Relaxed structures: BaMnRhP2

One point defect at a time was put into BaMnRhP2: P vacancy; P-on-Mn antisite; Ba vacancy. The perfect cell has 25 atoms. Its lattice was held, and the atoms relaxed.

A neutral P vacancy in BaMnRhP2 (I-4m2), 25-atom cell, spin-polarized, relaxed in PBEsol:
24
Lattice="1.9567 -5.87 -6.0454 -5.87 -1.9567 -6.0454 5.87 1.9567 -6.0454" pbc="T T T"
Mn 0.001 -5.872 -15.118
Rh 1.954 -3.932 -15.113
Ba 0 -3.913 -12.078
Ba 3.878 -3.919 -12.071
Ba 0.014 -0.023 -12.066
P 5.87 -1.957 -10.265
P -1.947 -5.933 -10.226
P -1.948 -1.888 -10.243
P 1.947 -1.894 -10.226
Rh 0.007 -5.768 -9.073
Rh -0.007 -2.059 -9.073
Rh 3.916 -1.938 -9.067
Mn 1.957 0 -9.054
Mn -1.947 -3.916 -9.045
Mn 1.947 -3.91 -9.045
P -3.969 -3.922 -7.903
P 3.969 -3.904 -7.903
P -0.004 -0.067 -7.942
P 3.917 0.067 -7.942
Ba 1.992 -1.951 -6.025
Ba -1.97 -1.933 -6.02
P -0.009 -0.068 -4.198
Mn -0.001 -1.955 -3.027
Rh 1.957 0 -3.03

A neutral P-on-Mn antisite in BaMnRhP2 (I-4m2), 25-atom cell, relaxed in PBEsol:
{"group": "I-4", "cell": {"a": 8.75, "c": 12.091}, "sites": [["Ba", "2c", 0, 0.5, 0.25], ["Ba", "8g", 0.0964, 0.8045, 0.7447], ["Mn", "8g", 0.0943, 0.2992, 0.9995], ["P", "2b", 0, 0, 0.5], ["P", "4f", 0, 0.5, 0.5988], ["P", "8g", 0.103, 0.8007, 0.0957], ["P", "8g", 0.1113, 0.7747, 0.3988], ["Rh", "2a", 0, 0, 0], ["Rh", "8g", 0.0992, 0.2977, 0.502]]}

A neutral Ba vacancy in BaMnRhP2 (I-4m2), 25-atom cell, spin-polarized, relaxed in PBEsol:
{"group": "I-4", "cell": {"a": 8.75, "c": 12.091}, "sites": [["Ba", "8g", 0.1172, 0.807, 0.7502], ["Mn", "2b", 0, 0, 0.5], ["Mn", "8g", 0.0992, 0.301, 0.0002], ["P", "4f", 0, 0.5, 0.5956], ["P", "8g", 0.0992, 0.801, 0.4055], ["P", "8g", 0.1015, 0.8001, 0.094], ["Rh", "2a", 0, 0, 0], ["Rh", "8g", 0.0997, 0.3, 0.5011]]}
